Relaxed structures: CoPd

Biaxial strain was applied to CoPd in the (11-20) plane. Positive strain is tensile. The atoms and the rest of the lattice relaxed, so that the only stress is the imposed one.

CoPd (P3m1), spin-polarized, relaxed in PBE (VASP):
{"group": "P3m1", "cell": {"a": 2.678, "c": 17.174}, "sites": [["Co", "1a", 0, 0, 0.2591], ["Co", "1a", 0, 0, 0.5104], ["Co", "1a", 0, 0, 0.7335], ["Co", "1b", "1/3", "2/3", 0.6218], ["Pd", "1a", 0, 0, 0.997], ["Pd", "1b", "1/3", "2/3", 0.1365], ["Pd", "1c", "2/3", "1/3", 0.384], ["Pd", "1c", "2/3", "1/3", 0.8577]]}

CoPd (P3m1), -1% biaxial strain in the (11-20) plane, spin-polarized, relaxed in PBE (VASP):
{"group": "Cm", "cell": {"a": 4.592, "b": 2.707, "c": 17.002, "beta": 90.0}, "sites": [["Co", "2a", 0.3463, 0, 0.6218], ["Co", "2a", 0.4961, 0.5, 0.7335], ["Co", "2a", 0.4962, 0.5, 0.5105], ["Co", "2a", 0.4998, 0.5, 0.2591], ["Pd", "2a", 0.1619, 0.5, 0.8579], ["Pd", "2a", 0.1627, 0.5, 0.384], ["Pd", "2a", 0.3373, 0, 0.1363], ["Pd", "2a", 0.4997, 0.5, 0.997]]}

CoPd (P3m1), +1% biaxial strain in the (11-20) plane, spin-polarized, relaxed in PBE (VASP):
{"group": "Cm", "cell": {"a": 4.685, "b": 2.656, "c": 17.346, "beta": 90.0}, "sites": [["Co", "2a", 0, 0, 0.7408], ["Co", "2a", 0.1767, 0.5, 0.3783], ["Co", "2a", 0.4965, 0.5, 0.2667], ["Co", "2a", 0.4969, 0.5, 0.4895], ["Pd", "2a", 0.1701, 0.5, 0.8632], ["Pd", "2a", 0.3296, 0, 0.1426], ["Pd", "2a", 0.3304, 0, 0.616], ["Pd", "2a", 0.4999, 0.5, 0.003]]}

CoPd (P3m1), +2% biaxial strain in the (11-20) plane, spin-polarized, relaxed in PBE (VASP):
{"group": "Cm", "cell": {"a": 4.732, "b": 2.637, "c": 17.517, "beta": 90.0}, "sites": [["Co", "2a", 0.0002, 0, 0.7406], ["Co", "2a", 0.1805, 0.5, 0.3784], ["Co", "2a", 0.4953, 0.5, 0.267], ["Co", "2a", 0.4959, 0.5, 0.4893], ["Pd", "2a", 0.1733, 0.5, 0.8628], ["Pd", "2a", 0.3265, 0, 0.1429], ["Pd", "2a", 0.3283, 0, 0.6159], ["Pd", "2a", 0.5, 0.5, 0.003]]}

CoPd (P3m1), +2% biaxial strain in the (11-20) plane, other dimensions held, spin-polarized, relaxed in PBE (VASP):
{"group": "Cm", "cell": {"a": 4.732, "b": 2.678, "c": 17.517, "beta": 90.0}, "sites": [["Co", "2a", 0, 0, 0.7407], ["Co", "2a", 0.1784, 0.5, 0.3784], ["Co", "2a", 0.4955, 0.5, 0.267], ["Co", "2a", 0.4965, 0.5, 0.4893], ["Pd", "2a", 0.1703, 0.5, 0.8627], ["Pd", "2a", 0.3292, 0, 0.1431], ["Pd", "2a", 0.3303, 0, 0.6159], ["Pd", "2a", 0.4998, 0.5, 0.003]]}
